Relaxed structures: V4Cr3Ir

In V4Cr3Ir, one V atom in 16 was replaced by Zr or Hf. All runs used one cell of 32 atoms, in which the atoms and the lattice relaxed.

V4Cr3Ir (P4/mmm), relaxed in r2SCAN:
{"group": "P4/mmm", "cell": {"a": 4.136, "c": 5.861}, "sites": [["Cr", "1a", 0, 0, 0], ["Cr", "1b", 0, 0, 0.5], ["Cr", "1c", 0.5, 0.5, 0], ["Ir", "1d", 0.5, 0.5, 0.5], ["V", "4i", 0, 0.5, 0.2422]]}

V4Cr3Ir (P4/mmm), relaxed in PBEsol:
{"group": "P4/mmm", "cell": {"a": 4.111, "c": 5.829}, "sites": [["Cr", "1a", 0, 0, 0], ["Cr", "1b", 0, 0, 0.5], ["Cr", "1c", 0.5, 0.5, 0], ["Ir", "1d", 0.5, 0.5, 0.5], ["V", "4i", 0, 0.5, 0.2417]]}

Zr substituting for V in V4Cr3Ir (P4/mmm), 1 in 16, relaxed in r2SCAN:
32
Lattice="0 8.3162 0 -8.3467 0 0 4.1734 4.1581 5.9007" pbc="T T T"
Cr -4.173 4.175 0.01
Cr -6.249 6.237 0.009
Cr -2.098 6.237 0.009
Cr -4.173 8.3 0.01
V -4.173 2.079 1.425
Zr 0 2.079 1.44
V -6.22 4.182 1.425
V -2.127 4.182 1.425
V -4.173 6.237 1.433
V 0 6.237 1.434
V -6.22 8.292 1.425
V -2.127 8.292 1.425
Cr -4.173 4.17 2.945
Ir -6.254 6.237 2.942
Ir -2.093 6.237 2.942
Cr -4.173 8.305 2.945
Cr 0 4.22 3.003
Cr 0 8.254 3.003
Ir -6.204 10.395 2.988
Ir -2.143 10.395 2.988
V -4.173 6.237 4.416
V -2.084 4.161 4.471
V 2.084 4.161 4.471
V 0 6.237 4.465
V -2.084 8.313 4.471
V 2.084 8.313 4.471
V -4.173 10.395 4.486
V 0 10.395 4.502
Cr -2.019 6.237 5.856
Cr 2.019 6.237 5.856
Cr -4.173 8.383 5.858
Cr -4.173 12.408 5.858

Zr substituting for V in V4Cr3Ir (P4/mmm), 1 in 16, relaxed in PBEsol:
32
Lattice="0 8.2632 0 -8.2928 0 0 4.1464 4.1316 5.8664" pbc="T T T"
Cr -4.146 4.146 0.008
Cr -6.21 6.197 0.008
Cr -2.083 6.197 0.008
Cr -4.146 8.248 0.008
V -4.146 2.066 1.411
Zr 0 2.066 1.431
V -6.18 4.155 1.415
V -2.113 4.155 1.415
V -4.146 6.197 1.422
V 0 6.197 1.422
V -6.18 8.24 1.415
V -2.113 8.24 1.415
Cr -4.146 4.142 2.929
Ir -6.215 6.197 2.926
Ir -2.078 6.197 2.926
Cr -4.146 8.253 2.929
Cr 0 4.19 2.983
Cr 0 8.205 2.983
Ir -6.164 10.329 2.97
Ir -2.129 10.329 2.97
V -2.07 4.135 4.449
V 2.07 4.135 4.449
V -4.146 6.197 4.393
V 0 6.197 4.442
V -2.07 8.26 4.449
V 2.07 8.26 4.449
V -4.146 10.329 4.462
V 0 10.329 4.477
Cr -2.009 6.197 5.824
Cr 2.009 6.197 5.824
Cr -4.146 8.325 5.826
Cr -4.146 12.333 5.826

Hf substituting for V in V4Cr3Ir (P4/mmm), 1 in 16, relaxed in r2SCAN:
32
Lattice="0 8.3173 0 -8.3365 0 0 4.1682 4.1587 5.8972" pbc="T T T"
Cr -4.168 4.175 0.01
Cr -6.242 6.238 0.008
Cr -2.095 6.238 0.008
Cr -4.168 8.301 0.01
V -4.168 2.079 1.423
Hf 0 2.079 1.446
V -6.221 4.178 1.424
V -2.115 4.178 1.424
V -4.168 6.238 1.434
V 0 6.238 1.433
V -6.221 8.298 1.424
V -2.115 8.298 1.424
Cr -4.168 4.169 2.944
Ir -6.245 6.238 2.941
Ir -2.092 6.238 2.941
Cr -4.168 8.307 2.944
Cr 0 4.221 3
Cr 0 8.255 3
Ir -6.202 10.397 2.983
Ir -2.135 10.397 2.983
V -4.168 6.238 4.427
V -2.081 4.162 4.467
V 2.081 4.162 4.467
V 0 6.238 4.461
V -2.081 8.314 4.467
V 2.081 8.314 4.467
V -4.168 10.397 4.481
V 0 10.397 4.495
Cr -2.021 6.238 5.855
Cr 2.021 6.238 5.855
Cr -4.168 8.382 5.856
Cr -4.168 12.411 5.856

Hf substituting for V in V4Cr3Ir (P4/mmm), 1 in 16, relaxed in PBEsol:
32
Lattice="0 8.2642 0 -8.2852 0 0 4.1426 4.1321 5.8635" pbc="T T T"
Cr -4.143 4.147 0.009
Cr -6.204 6.198 0.007
Cr -2.081 6.198 0.007
Cr -4.143 8.25 0.009
V -4.143 2.066 1.41
Hf 0 2.066 1.437
V -6.182 4.151 1.413
V -2.103 4.151 1.413
V -4.143 6.198 1.422
V 0 6.198 1.421
V -6.182 8.245 1.413
V -2.103 8.245 1.413
Cr -4.143 4.141 2.928
Ir -6.208 6.198 2.924
Ir -2.077 6.198 2.924
Cr -4.143 8.255 2.928
Cr 0 4.193 2.982
Cr 0 8.204 2.982
Ir -6.163 10.33 2.966
Ir -2.122 10.33 2.966
V -2.068 4.136 4.445
V 2.068 4.136 4.445
V -4.143 6.198 4.403
V 0 6.198 4.438
V -2.068 8.261 4.445
V 2.068 8.261 4.445
V -4.143 10.33 4.457
V 0 10.33 4.471
Cr -2.01 6.198 5.823
Cr 2.01 6.198 5.823
Cr -4.143 8.326 5.824
Cr -4.143 12.335 5.824
